Relaxed structures: Zr3O

Hydrostatic pressure was applied to Zr3O. The atoms and the lattice relaxed at each pressure.

Zr3O (P6322), at 5 GPa, relaxed in r2SCAN (VASP):
{"group": "P6_322", "cell": {"a": 5.589, "c": 5.141}, "sites": [["O", "2c", "1/3", "2/3", 0.25], ["Zr", "6g", 0, 0.3385, 0]]}

Zr3O (P6322), at 5 GPa, relaxed in PBEsol (VASP):
{"group": "P6_322", "cell": {"a": 5.525, "c": 5.104}, "sites": [["O", "2c", "1/3", "2/3", 0.25], ["Zr", "6g", 0, 0.3379, 0]]}

Zr3O (P6322), at 10 GPa, relaxed in r2SCAN (VASP):
{"group": "P6_322", "cell": {"a": 5.533, "c": 5.091}, "sites": [["O", "2c", "1/3", "2/3", 0.25], ["Zr", "6g", 0, 0.3373, 0]]}

Zr3O (P6322), at 10 GPa, relaxed in PBEsol (VASP):
{"group": "P6_322", "cell": {"a": 5.47, "c": 5.058}, "sites": [["O", "2c", "1/3", "2/3", 0.25], ["Zr", "6g", 0, 0.3367, 0]]}

Zr3O (P6322), at 15 GPa, relaxed in r2SCAN (VASP):
{"group": "P6_322", "cell": {"a": 5.484, "c": 5.045}, "sites": [["O", "2c", "1/3", "2/3", 0.25], ["Zr", "6g", 0, 0.3363, 0]]}

Zr3O (P6322), at 15 GPa, relaxed in PBEsol (VASP):
{"group": "P6_322", "cell": {"a": 5.421, "c": 5.016}, "sites": [["O", "2c", "1/3", "2/3", 0.25], ["Zr", "6g", 0, 0.3356, 0]]}

Zr3O (P6322), at 20 GPa, relaxed in r2SCAN (VASP):
{"group": "P6_322", "cell": {"a": 5.439, "c": 5.003}, "sites": [["O", "2c", "1/3", "2/3", 0.25], ["Zr", "6g", 0, 0.3354, 0]]}

Zr3O (P6322), at 20 GPa, relaxed in PBEsol (VASP):
{"group": "P6_322", "cell": {"a": 5.376, "c": 4.978}, "sites": [["O", "2c", "1/3", "2/3", 0.25], ["Zr", "6g", 0, 0.3347, 0]]}
